Relaxed structures: InN

One point defect at a time was put into InN: N vacancy; N interstitial. The perfect cell has 32 atoms. Its lattice was held, and the atoms relaxed.

A neutral N vacancy in InN (F-43m), 32-atom cell, relaxed in PBEsol (GPAW):
{"group": "I-43m", "cell": {"a": 9.959}, "sites": [["In", "8c", 0.1222, 0.1222, 0.1222], ["In", "24g", 0.125, 0.3747, 0.3747], ["N", "6b", 0, 0, 0.5], ["N", "24g", 0.0003, 0.2485, 0.2485]]}

A neutral N interstitial in InN (F-43m), 32-atom cell, spin-polarized, relaxed in PBEsol (GPAW):
{"group": "I-42m", "cell": {"a": 9.959, "c": 9.959}, "sites": [["In", "8i", 0.125, 0.125, 0.378], ["In", "8i", 0.141, 0.141, 0.8493], ["In", "16j", 0.1199, 0.3724, 0.1218], ["N", "2b", 0, 0, 0.5], ["N", "4c", 0, 0.5, 0], ["N", "4e", 0, 0, 0.0637], ["N", "8i", 0.2476, 0.2476, 0.9999], ["N", "16j", 0.0014, 0.2556, 0.2588]]}
